Magnetic moments of Rb2CuNiF6 (Fm-3m)

The starting structure is Materials Project mp-1113474.

VASP relaxed the atoms and the lattice in PBE+U, with PBE PAW potentials (F, Ni_pv, Cu, Rb_sv), a 520 eV cutoff, Gaussian smearing of 0.05 eV, U = 6.2 eV on Ni d and 5×5×5 k-points along the computed cell's own vectors. r2SCAN was run once at that geometry, with no U, from the same starting spins. The spins are collinear and spin–orbit coupling is left out, so no moment has an orbital part. An atom's moment is the part within a sphere round it, so the atoms' moments needn't add up to the cell's. In a test, such moments on V to Ni lay typically 0.2 to 0.4 μB from measured ordered moments. In a test, a search of spin orders like the one below ended with antiparallel spins for three in four known antiferromagnets, and with parallel ones for seven in eight ferromagnets.

Computing times, on virtual CPUs of a shared Intel Xeon server
Method | k-points | Work | Runs | Total CPU time
PBE+U (VASP) | 5×5×5 | 1 cell of 10 atoms, relaxed | 16 | 3.9 h
r2SCAN (VASP) | 5×5×5 | 1 cell of 10 atoms, fixed geometry | 1 | 15 min
A total includes any relaxation, mostly from another method's geometry, and further runs for band edges, spin states, other properties or references, whose cells and meshes can differ.

A machine-learned potential finds that the relaxed structure, once disturbed, distorts and gains about 14 meV per atom or more. In a metal, r2SCAN tends to overstate moments. The PBE+U formation energy is against the pure elements, each relaxed by the same method but with no U on Ni. It includes the fitted corrections of Wang et al. (2021) that the Materials Project uses: −0.462 eV for each F and −2.541 eV for each Ni. In a test on known compounds, such values lay typically 0.05 eV per atom from measured enthalpies, and over 0.18 in one case of ten. It doesn't show whether the crystal is stable against other compounds.

Property | Method and value
Net spin moment of the 10-atom cell | PBE+U gives 1.00 μB, r2SCAN gives 1.00 μB
Formation energy | PBE+U gives −2.471 eV/atom
Volume | PBE+U gives 14.21 Å³ per atom

In PBE+U the state given has antiparallel spins that don't cancel, and no gap or one of under 0.1 eV. Its spins started with sizes of 3 μB on Ni and 1 μB on Cu. The crystal was first relaxed from a start with parallel spins, and two other patterns of signs were then tried at that geometry. The lower lay 99 meV per atom of Cu or Ni below the first state, so it was relaxed in its turn and is the one given. The first had parallel spins, with a net moment of 3.00 μB for this cell. An order that wasn't tried may lie lower. The relaxation kept the symmetry of the atoms and their starting spins. Any distortions of under 0.02 Å were then averaged out.

The crystal is cubic (Fm-3m). Its 10-atom cell in POSCAR format:
Rb2CuNiF6
1.0
0 4.1421 4.1421
4.1421 0 4.1421
4.1421 4.1421 0
F Ni Cu Rb
6 1 1 2
Direct
0.2478 0.2478 0.7522
0.2478 0.7522 0.7522
0.7522 0.7522 0.2478
0.2478 0.7522 0.2478
0.7522 0.2478 0.7522
0.7522 0.2478 0.2478
0 0 0
0.5 0.5 0.5
0.25 0.25 0.25
0.75 0.75 0.75

Spin moments in μB, in the same order of atoms:
PBE+U: −0.02 −0.02 −0.02 −0.02 −0.02 −0.02 1.80 −0.68 0.00 0.00
r2SCAN: −0.01 −0.01 −0.01 −0.01 −0.01 −0.01 1.68 −0.67 0.00 0.00